Crystal record: HfZrSe2Te2 (C2/m)

This crystal was derived from HfSeTe (P3m1; itself made from HfSe2 by substitution) by rearranging the Se and Te atoms into a pattern of space group Cm, then making a 2 + 2 superlattice of Hf and Zr (001) planes (on the ordered crystal's own axes).

The geometry is from PBE+D3(BJ) (420 eV cutoff) under symmetry constraints. Single-point runs followed with r2SCAN+D3(BJ)-ATM.

Computing times, on virtual CPUs of a shared Intel Xeon (Granite Rapids) server
Method | k-points | One run
PBE+D3(BJ) | 5×5×5 | 5.2 min on 1 CPU
r2SCAN+D3(BJ)-ATM | 5×5×5 | 4.6 min on 1 CPU
One run is the wall time to compute the 12-atom cell from scratch, at fixed geometry with those k-points, plus any analysis of its bands, orbitals and charges, which differs between methods.

The density of states is a broadened average over interpolated bands, and can be 20% or more from the value at the Fermi level itself.

data_HfZrSe2Te2
_symmetry_space_group_name_H-M 'C2/m'
_symmetry_Int_Tables_number 12
_cell_length_a 14.19
_cell_length_b 3.819
_cell_length_c 13.134
_cell_angle_alpha 90
_cell_angle_beta 115.81
_cell_angle_gamma 90
loop_
_atom_site_label
_atom_site_fract_x
_atom_site_fract_y
_atom_site_fract_z
Se1 0.1275 0 0.1494
Se2 0.1271 0 0.6469
Te1 0.3948 0 0.1075
Te2 0.3922 0 0.6074
Zr1 0.7502 0 0.1293
Hf1 0.2507 0 0.3699

Method | Formation energy (eV/atom) | Volume per atom (Å³) | Density of states within 0.4 eV of E_F (states/eV per atom)
PBE+D3(BJ) | −1.081 | 26.70 | 0.24
r2SCAN+D3(BJ)-ATM | n/a | n/a | 0.17

It has no band gap in PBE+D3(BJ), and the states at the Fermi level are mainly Zr d, Te p and Hf d.